Orthorhombic TmFe2Al10 from first principles

The starting structure is Materials Project mp-1208007.

VASP relaxed the atoms and the lattice in PBE, with PBE PAW potentials (Al, Fe_pv, Tm_3), a 520 eV cutoff, Gaussian smearing of 0.1 eV and 4×4×3 k-points along the computed cell's own vectors. The spins are collinear and spin–orbit coupling is left out, so no moment has an orbital part. An atom's moment is the part within a sphere round it, so the atoms' moments needn't add up to the cell's.

Computing times, on virtual CPUs of a shared Intel Xeon server
Method | k-points | Work | Runs | Total CPU time
PBE (VASP) | 4×4×3 | 1 cell of 26 atoms, relaxed | 4 | 92 min
A total includes any relaxation, mostly from another method's geometry, and further runs for band edges, spin states, other properties or references, whose cells and meshes can differ.

The 4f electrons of Tm are frozen in the core, as in Tm³⁺, so no computed moment includes theirs. By Hund's rules the free ion has 7 μB, from spin and orbit together, and a crystal's field can lower that. The PBE formation energy is against the pure elements, each relaxed by the same method, and has no fitted corrections. In a test on known compounds, such values lay typically 0.05 eV per atom from measured enthalpies, and over 0.18 in one case of ten. It doesn't show whether the crystal is stable against other compounds.

Net spin moment of the 26-atom cell, without the 4f electrons of Tm: PBE gives 0.00 μB
Formation energy: PBE gives −0.348 eV/atom
Volume: PBE gives 15.51 Å³ per atom

In PBE the state given has no atom with a moment of 0.1 μB or more, and no gap or one of under 0.1 eV. Its spins started with sizes of 3 μB on Fe. The crystal was first relaxed from a start with parallel spins, and two other patterns of signs were then tried at that geometry. Both ended with much the same moments as the first. An order that wasn't tried may lie lower. The relaxation kept the symmetry of the atoms and their starting spins. Any distortions of under 0.02 Å were then averaged out.

The crystal is orthorhombic (Cmcm). Its 26-atom cell in JSON:
{"lattice_angstrom": [[4.4591, -5.052, 0.0], [4.4591, 5.052, 0.0], [0.0, 0.0, 8.9489]], "species": ["Al", "Al", "Al", "Al", "Al", "Al", "Al", "Al", "Al", "Al", "Al", "Al", "Al", "Al", "Al", "Al", "Al", "Al", "Al", "Al", "Fe", "Fe", "Fe", "Fe", "Tm", "Tm"], "fractional": [[0.6256, 0.3744, 0.5485], [0.3744, 0.6256, 0.4515], [0.3744, 0.6256, 0.0485], [0.6256, 0.3744, 0.9515], [0.2269, 0.2269, 0.5], [0.7731, 0.7731, 0.5], [0.7731, 0.7731, 0.0], [0.2269, 0.2269, 0.0], [0.8434, 0.1566, 0.0966], [0.1566, 0.8434, 0.9034], [0.1566, 0.8434, 0.5966], [0.8434, 0.1566, 0.4034], [0.8649, 0.5848, 0.75], [0.1351, 0.4152, 0.25], [0.4152, 0.1351, 0.75], [0.5848, 0.8649, 0.25], [0.2193, 0.4774, 0.75], [0.7807, 0.5226, 0.25], [0.5226, 0.7807, 0.75], [0.4774, 0.2193, 0.25], [0.0, 0.5, 0.5], [0.0, 0.5, 0.0], [0.5, 0.0, 0.0], [0.5, 0.0, 0.5], [0.8733, 0.1267, 0.75], [0.1267, 0.8733, 0.25]]}

Spin moments in μB, without the 4f electrons of Tm, in the same order of atoms:
PBE: 0.00 0.00 0.00 0.00 0.00 0.00 0.00 0.00 0.00 0.00 0.00 0.00 0.00 0.00 0.00 0.00 0.00 0.00 0.00 0.00 0.00 0.00 0.00 0.00 0.00 0.00